Relaxed structures: RbKAg2Cl6

Hydrostatic pressure was applied to RbKAg2Cl6. The atoms and the lattice relaxed at each pressure.

RbKAg2Cl6 (P-1), at 2 GPa, relaxed in r2SCAN (VASP):
{"group": "P-1", "cell": {"a": 3.99, "b": 8.05, "c": 8.591, "alpha": 73.41, "beta": 79.48, "gamma": 76.19}, "sites": [["Ag", "1a", 0, 0, 0], ["Ag", "1g", 0, 0.5, 0.5], ["Cl", "2i", 0.0089, 0.2518, 0.757], ["Cl", "2i", 0.2332, 0.1484, 0.1402], ["Cl", "2i", 0.4907, 0.6654, 0.616], ["K", "1b", 0, 0, 0.5], ["Rb", "1e", 0.5, 0.5, 0]]}

RbKAg2Cl6 (P-1), at 2 GPa, relaxed in PBEsol (VASP):
{"group": "P-1", "cell": {"a": 3.986, "b": 7.916, "c": 8.444, "alpha": 74.31, "beta": 79.34, "gamma": 75.8}, "sites": [["Ag", "1a", 0, 0, 0], ["Ag", "1g", 0, 0.5, 0.5], ["Cl", "2i", 0.0143, 0.2496, 0.7556], ["Cl", "2i", 0.2309, 0.1509, 0.1407], ["Cl", "2i", 0.488, 0.6639, 0.6182], ["K", "1b", 0, 0, 0.5], ["Rb", "1e", 0.5, 0.5, 0]]}

RbKAg2Cl6 (P-1), at 4 GPa, relaxed in r2SCAN (VASP):
{"group": "P-1", "cell": {"a": 3.836, "b": 7.9, "c": 8.374, "alpha": 75.2, "beta": 81.84, "gamma": 78.15}, "sites": [["Ag", "1a", 0, 0, 0], ["Ag", "1g", 0, 0.5, 0.5], ["Cl", "2i", 0.0236, 0.2547, 0.7657], ["Cl", "2i", 0.2656, 0.1403, 0.1516], ["Cl", "2i", 0.4751, 0.6654, 0.6161], ["K", "1b", 0, 0, 0.5], ["Rb", "1e", 0.5, 0.5, 0]]}

RbKAg2Cl6 (P-1), at 4 GPa, relaxed in PBEsol (VASP):
{"group": "P-1", "cell": {"a": 3.81, "b": 7.75, "c": 8.171, "alpha": 77.15, "beta": 83.07, "gamma": 78.67}, "sites": [["Ag", "1a", 0, 0, 0], ["Ag", "1g", 0, 0.5, 0.5], ["Cl", "2i", 0.0325, 0.2524, 0.7694], ["Cl", "2i", 0.2775, 0.1407, 0.1573], ["Cl", "2i", 0.4631, 0.6618, 0.6169], ["K", "1b", 0, 0, 0.5], ["Rb", "1e", 0.5, 0.5, 0]]}

RbKAg2Cl6 (P-1), at 8 GPa, relaxed in r2SCAN (VASP) (doubtful: two programs disagree under PBEsol):
{"group": "P-1", "cell": {"a": 3.652, "b": 7.746, "c": 8.067, "alpha": 77.5, "beta": 84.63, "gamma": 81.11}, "sites": [["Ag", "1a", 0, 0, 0], ["Ag", "1g", 0, 0.5, 0.5], ["Cl", "2i", 0.0406, 0.2588, 0.7755], ["Cl", "2i", 0.3146, 0.1324, 0.1655], ["Cl", "2i", 0.4299, 0.6634, 0.6181], ["K", "1b", 0, 0, 0.5], ["Rb", "1e", 0.5, 0.5, 0]]}

RbKAg2Cl6 (P-1), at 8 GPa, relaxed in PBEsol (VASP) (doubtful: two programs disagree under PBEsol):
{"group": "P-1", "cell": {"a": 3.664, "b": 7.605, "c": 7.887, "alpha": 79.9, "beta": 82.11, "gamma": 79.38}, "sites": [["Ag", "1a", 0, 0, 0], ["Ag", "1g", 0, 0.5, 0.5], ["Cl", "2i", 0.06, 0.2516, 0.7675], ["Cl", "2i", 0.3084, 0.1404, 0.1621], ["Cl", "2i", 0.4147, 0.6596, 0.6259], ["K", "1b", 0, 0, 0.5], ["Rb", "1e", 0.5, 0.5, 0]]}
